Relaxed structures: TiTaSi4

In TiTaSi4, one Si atom in 24 (10-fold site) was replaced by Ga or In. All runs used one cell of 36 atoms, in which the atoms and the lattice relaxed.

Ga substituting for Si (10-fold site) in TiTaSi4 (F222), 1 in 24, relaxed in PBEsol:
36
Lattice="0 8.2529 0 7.1888 0 4.2873 7.1869 0 -4.2842" pbc="T T T"
Ti 8.369 6.177 -2.178
Si 8.389 0.752 -2.132
Ti 5.989 2.058 -2.142
Ti 10.781 2.07 -2.137
Si 3.598 3.345 -2.138
Si 8.381 3.345 -2.145
Si 5.989 4.902 -2.142
Si 10.77 4.911 -2.131
Ti 3.61 6.177 -2.105
Si 5.989 7.471 -2.142
Ta 2.396 -0.001 0.001
Ta 7.16 0.018 0.005
Ta 12.008 0.018 -0.001
Si 0.005 1.338 0.002
Si 4.787 1.338 -0.001
Si 9.584 1.336 0.002
Si 2.396 2.788 0.001
Si 7.183 2.793 -0.001
Si 11.984 2.793 0.005
Ta 4.791 4.132 0.004
Ta 9.584 4.084 0.002
Si 2.396 5.469 0.001
Si 7.203 5.475 -0.006
Si 11.965 5.475 0.01
Si 4.796 6.919 0.012
Ga 9.584 6.888 0.002
Si 5.99 0.79 2.144
Si 10.779 0.752 2.136
Ti 8.386 2.07 2.142
Si 5.99 3.361 2.144
Si 8.397 4.911 2.135
Ti 5.99 6.186 2.144
Si 3.608 7.491 2.138
Si 8.372 7.491 2.15
Ta 7.19 4.132 4.285
Si 7.184 6.919 4.277

In substituting for Si (10-fold site) in TiTaSi4 (F222), 1 in 24, relaxed in PBEsol:
36
Lattice="0 8.2944 0 7.2212 0 4.299 7.2237 0 -4.3033" pbc="T T T"
Ti 6.019 2.058 -2.152
Ti 10.835 2.084 -2.15
Si 8.419 3.349 -2.161
Si 6.019 4.916 -2.152
Ti 8.382 6.176 -2.235
Si 6.019 7.498 -2.152
Si 8.43 0.743 -2.142
Si 3.62 3.349 -2.144
Si 10.821 4.937 -2.141
Ti 3.657 6.176 -2.069
Ta 2.407 0.001 -0.001
Ta 7.164 0.044 0.005
Ta 12.096 0.044 -0.01
Si 0.013 1.348 0.006
Si 4.802 1.348 -0.008
Si 9.63 1.39 -0.003
Si 2.407 2.802 -0.001
Si 7.211 2.811 -0.006
Si 12.049 2.811 0.001
Ta 9.63 4.073 -0.003
Ta 4.811 4.154 0.002
Si 2.407 5.502 -0.001
Si 7.214 5.479 -0.019
Si 12.046 5.479 0.013
In 9.63 6.931 -0.003
Si 4.837 6.952 0.006
Si 14.423 6.952 -0.011
Si 10.83 0.743 2.136
Si 6.018 0.825 2.149
Ti 8.425 2.084 2.144
Si 6.018 3.383 2.149
Si 8.439 4.937 2.135
Ti 6.018 6.209 2.149
Si 3.691 7.557 2.094
Si 8.345 7.557 2.203
Ta 7.225 4.154 4.296
